Hexagonal TiAg5 from first principles

TiAg5 was built from ScAg5 (P-62m) by replacing Sc by Ti.

Method
We optimised the atoms and lattice with plane-wave r2SCAN, keeping the symmetry. For comparison we relaxed it with the hybrid HSE06.

Computing times, on virtual CPUs of a shared AMD EPYC server
Method | k-points | One run
r2SCAN | 9×9×9 | 59 s on 1 CPU
r2SCAN+SOC | 9×9×9 | 2.2 min on 1 CPU
HSE06 | 7×7×7 | 53 s on 6 CPUs
One run is the wall time to compute the 6-atom cell from scratch, at fixed geometry with those k-points, plus any analysis of its bands, orbitals and charges, which differs between methods.

The plasma energy is the unscreened one, from the bands' slopes on the Fermi surface, which was sampled on a fine grid of its own, and not on the k-mesh. It is not the plasmon's energy, which is shifted by transitions between bands. Among metals that have been measured, Drude fits to optical data mostly come within 10% of such values for simple and noble metals. They are up to about 40% lower for transition metals and their compounds, and lower still for strongly correlated ones. The mean over directions is a root mean square. The resistivity is only the part that phonons cause in a perfect, ordered crystal, by the Boltzmann equation with harmonic phonons and no thermal expansion. In tests, half of 74 compounds measured 1.1 to 2 times r2SCAN's value, or 1.2 to 2.1 times PBEsol's, in part from their defects. A quarter measured more, carbides often several times as much, and a few about a third less than was computed. The mean over directions is the inverse of the mean conductivity, and is near a polycrystal's value. HSE06 tends to make a metal's bands too wide and its moments too large, so a GGA is often nearer to measurement.

Structure
The crystal is hexagonal (P-62m). Its primitive cell in POSCAR format:
TiAg5
1.0
4.9489 0 0
-2.4744 4.2858 0
0 0 4.814
Ti Ag
1 5
Direct
0 0 0
0.6667 0.3333 0
0.3333 0.6667 0
0 0.6711 0.5
0.6711 0 0.5
0.3289 0.3289 0.5

Stability
At 0 K, r2SCAN finds no imaginary vibration in a supercell of 72 atoms. In r2SCAN it is unstable against its elements.

Properties
Property | Method and value
Formation energy (eV/atom) | r2SCAN gives 0.089, HSE06 gives 0.131
Volume per atom (Å³) | r2SCAN gives 17.02, HSE06 gives 17.28
Resistivity from phonons at 300 K (mean over directions), in μΩ cm | r2SCAN gives 26.7
Drude plasma energy (mean over directions), in eV | r2SCAN gives 4.18

It has no band gap in r2SCAN. It has none in HSE06 either.